Relaxed structures: Hf3ZrSe8

Sheets with different numbers of (0001) layers were taken from layered Hf3ZrSe8, stacked as in the bulk. Each sheet stands free in vacuum, and its atoms and in-plane lattice relaxed.

Hf3ZrSe8 (P-3m1), relaxed in PBE+D3(BJ) (VASP):
{"group": "P-3m1", "cell": {"a": 7.443, "c": 6.067}, "sites": [["Hf", "3e", 0, 0.5, 0], ["Se", "2d", "1/3", "2/3", 0.7394], ["Se", "6i", 0.1679, 0.3357, 0.2619], ["Zr", "1a", 0, 0, 0]]}

A sheet of Hf3ZrSe8 (P-3m1), 1 layer, relaxed in PBE+D3(BJ) (VASP):
12
Lattice="7.4739 0 0 -3.7369 6.4726 0 0 0 16.1816" pbc="T T F"
Se 0 2.174 6.504
Se 3.737 2.158 6.511
Se -1.855 5.386 6.504
Se 1.855 5.386 6.504
Zr 0 0 8.091
Hf 3.737 0 8.091
Hf -1.868 3.236 8.091
Hf 1.868 3.236 8.091
Se 1.882 1.087 9.677
Se 5.591 1.087 9.677
Se 0 4.315 9.671
Se 3.737 4.299 9.677

A sheet of Hf3ZrSe8 (P-3m1), 2 layers, relaxed in PBE+D3(BJ) (VASP):
24
Lattice="7.4583 0 0 -3.7292 6.4591 0 0 0 22.251" pbc="T T F"
Se 0 2.168 6.491
Se 3.729 2.153 6.497
Se -1.852 5.375 6.491
Se 1.852 5.375 6.491
Zr 0 0 8.088
Hf 3.729 -0.001 8.079
Hf -1.864 3.23 8.079
Hf 1.864 3.23 8.079
Se 1.879 1.085 9.668
Se 5.579 1.085 9.668
Se 0 4.306 9.659
Se 3.729 4.289 9.668
Se 0 2.17 12.583
Se 3.729 2.153 12.592
Se -1.85 5.374 12.583
Se 1.85 5.374 12.583
Zr 0 0 14.163
Hf 3.729 0.001 14.172
Hf -1.865 3.229 14.172
Hf 1.865 3.229 14.172
Se 1.877 1.084 15.76
Se 5.581 1.084 15.76
Se 0 4.306 15.754
Se 3.729 4.292 15.76
